Crystal record: InGa5P5Sb (P3m1)

The starting structure is that of GaP (P6_3mc), with 1/6 of the Ga replaced by In and 1/6 of the P replaced by Sb in one ordered arrangement.

Method
We optimised the atoms and lattice with plane-wave LDA in VASP, keeping the symmetry. For comparison we relaxed it with the machine-learned potential MACE-MPA-0.

Computing times, on virtual CPUs of a shared server
Method | k-points | One run
LDA (VASP) | 7×7×1 | not given
r2SCAN (GPAW) | 7×7×1 | 4.7 min on 4 CPUs
MACE-MPA-0 | n/a | under 1 s on 1 CPU
One run is the wall time to compute the 12-atom cell from scratch, at fixed geometry with those k-points, plus any analysis of its bands, orbitals and charges, which differs between methods.

The formation energy's elemental references include orthorhombic P.

Structure
data_InGa5P5Sb
_symmetry_space_group_name_H-M 'P3m1'
_symmetry_Int_Tables_number 156
_cell_length_a 3.93
_cell_length_b 3.93
_cell_length_c 19.509
_cell_angle_alpha 90
_cell_angle_beta 90
_cell_angle_gamma 120
loop_
_atom_site_label
_atom_site_fract_x
_atom_site_fract_y
_atom_site_fract_z
P1 0.6667 0.3333 0.3
P2 0.6667 0.3333 0.6157
P3 0.3333 0.6667 0.4583
P4 0.6667 0.3333 0.9532
P5 0.3333 0.6667 0.7947
Ga1 0.6667 0.3333 0.1809
Ga2 0.3333 0.6667 0.9898
Ga3 0.6667 0.3333 0.4959
Ga4 0.3333 0.6667 0.3378
Ga5 0.6667 0.3333 0.8322
In1 0.3333 0.6667 0.6652
Sb1 0.3333 0.6667 0.1242

In has 4 P at 2.47 to 2.53 Å.

Stability
At 0 K, MACE-MPA-0 finds no imaginary vibration in a supercell of 48 atoms.

Properties
Method | Formation energy (eV/atom) | Volume per atom (Å³) | Bulk modulus (GPa)
LDA | −0.267 | 21.75 | n/a
MACE-MPA-0 | −0.301 | 23.33 | 67

It has no band gap in LDA.